Crystal record: HfZr3P4 (P-6m2)

HfZr3P4 was built from HfZr3P4 (P3m1) by rearranging the Zr and Hf atoms into a pattern of space group P-6m2.

Method
The geometry is from r2SCAN (VASP, 450 eV cutoff) under symmetry constraints. Values from PBEsol (Quantum ESPRESSO) and the machine-learned potential PET-OMAD-S follow a separate relaxation.

Computing times, on virtual CPUs of a shared Intel Xeon server
Method | k-points | One run
r2SCAN (VASP) | 11×11×2 | not given
r2SCAN (GPAW) | 11×11×2 | 6.5 min on 8 CPUs
PBEsol (Quantum ESPRESSO) | 11×11×2 | not given
M11-L (VASP) | 11×11×2 | not given
PET-OMAD-S | n/a | under 1 s on 1 CPU
One run is the wall time to compute the 16-atom cell from scratch, at fixed geometry with those k-points, plus any analysis of its bands, orbitals and charges, which differs between methods.

The formation energy's elemental references include orthorhombic P. The density of states is a broadened average over interpolated bands, and can be 20% or more from the value at the Fermi level itself. The k-mesh alone can make changes of about 3% in the density of states, so its trend here is hardly resolved.

Structure
data_HfZr3P4
_symmetry_space_group_name_H-M 'P-6m2'
_symmetry_Int_Tables_number 187
_cell_length_a 3.697
_cell_length_b 3.697
_cell_length_c 25.006
_cell_angle_alpha 90
_cell_angle_beta 90
_cell_angle_gamma 120
loop_
_atom_site_label
_atom_site_fract_x
_atom_site_fract_y
_atom_site_fract_z
P1 0.6667 0.3333 0.252
P2 0 0 0
P3 0 0 0.5
P4 0.3333 0.6667 0.1257
P5 0.3333 0.6667 0.3738
Zr1 0.6667 0.3333 0.0675
Zr2 0.6667 0.3333 0.4327
Zr3 0 0 0.1839
Hf1 0 0 0.3171

Properties
Property | Method and value
Formation energy (eV/atom) | r2SCAN gives −1.531, PBEsol gives −1.463, PET-OMAD-S gives −1.453
Volume per atom (Å³) | r2SCAN gives 18.50, PBEsol gives 17.97, PET-OMAD-S gives 17.97
Bulk modulus (GPa) | PET-OMAD-S gives 139
Density of states within 0.4 eV of E_F (states/eV per atom) | r2SCAN gives 0.30, PBEsol gives 0.29

It has no band gap in r2SCAN, and the states at the Fermi level are mainly Zr d.

Stability
At 0 K, PET-OMAD-S finds no imaginary vibration in a supercell of 64 atoms.